Crystal record: PbB2F8 (P-3m1)

PbB2F8 was built from SrB2F8 (P-3m1) by replacing Sr by Pb.

Method
Structure relaxed by r2SCAN+rVV10 in the program VASP. Also run on that structure: the hybrid HSE06 (VASP) and the hybrid DD-r2SCANH (VASP). Relaxed separately: rev-vdW-DF2 (VASP).

Computing times, on virtual CPUs of a shared Intel Xeon server
Method | k-points | One run
r2SCAN+rVV10 (VASP) | 5×5×6 | not given
rev-vdW-DF2 (VASP) | 5×5×6 | not given
r2SCAN (GPAW) | 5×5×6 | 4.9 min on 2 CPUs
MN15-L (VASP) | 5×5×6 | not given
DD-r2SCANH (VASP) | 3×3×3 | not given
HSE06 (VASP) | 3×3×3 | not given
HSE06+BSE (VASP) | 4×4×4 | not given
One run is the wall time to compute the 11-atom cell from scratch, at fixed geometry with those k-points, plus any analysis of its bands, orbitals and charges, which differs between methods. One run of DD-r2SCANH (VASP) leaves out the run for its permittivity. The time of a method with +BSE in its name includes its semilocal bands and screening, but not the run whose gap it borrows.

A machine-learned potential finds that this structure, once disturbed, distorts and gains at least 25 meV per atom. The DD-r2SCANH k-mesh misses a band edge, which was reached by a step of 0.34 eV along the r2SCAN+rVV10 bands. Spin-orbit coupling is left out of the properties listed below, though the crystal holds Pb. DD-r2SCANH is a dielectric-dependent global hybrid on r2SCAN, whose share of exact exchange is 1/ε∞. By the cell's electronic permittivity in PBEsol, 1/ε∞ is 43.5%.

Structure
data_PbB2F8
_symmetry_space_group_name_H-M 'P-3m1'
_symmetry_Int_Tables_number 164
_cell_length_a 5.86
_cell_length_b 5.86
_cell_length_c 4.633
_cell_angle_alpha 90
_cell_angle_beta 90
_cell_angle_gamma 120
loop_
_atom_site_label
_atom_site_fract_x
_atom_site_fract_y
_atom_site_fract_z
B1 0.3333 0.6667 0.3998
F1 0.6667 0.3333 0.3035
F2 0.2027 0.4054 0.2915
Pb1 0 0 0

B has 4 F at 1.37 to 1.42 Å; Pb has 6 F at 2.46 Å.

Properties
Property | Method and value
Band gap (eV) | r2SCAN+rVV10 gives 6.24, HSE06 gives 7.46, rev-vdW-DF2 gives 5.67, DD-r2SCANH gives 10.01
Formation energy (eV/atom) | r2SCAN+rVV10 gives −2.966, rev-vdW-DF2 gives −2.806
Volume per atom (Å³) | r2SCAN+rVV10 gives 12.52, rev-vdW-DF2 gives 13.20
Harmonic-mean electron mass (m_e) | r2SCAN+rVV10 gives 0.841
Harmonic-mean hole mass (m_e) | r2SCAN+rVV10 gives 2.50

In r2SCAN+rVV10 the gap is indirect; the valence edge is mainly F p; the conduction edge is mainly Pb p. Excitons were added by the Bethe-Salpeter equation (HSE06+BSE, in VASP), on PBEsol bands moved rigidly to the gap of HSE06. In tests, such excitons' binding energies lay up to 35% above those of published calculations. The ions are held still. In a polar crystal their screening weakens the real binding, at times severalfold if it is well under 1 eV. The equation's k-mesh and limited bands can put its refractive index 5% off, or 10% near the absorption edge. HSE06's gap is often 1 to 3 eV too narrow in a wide-gap crystal, and about 1 eV in a thin film, which puts the excitons too low by as much, and an index up to 15% too high. In HSE06+BSE, the lowest direct exciton's binding energy is 1.42 eV, the lowest bright exciton's energy is 6.25 eV and the mean refractive index at 589 nm is 1.59. The binding energy counts from the smallest direct gap, and that exciton is bright.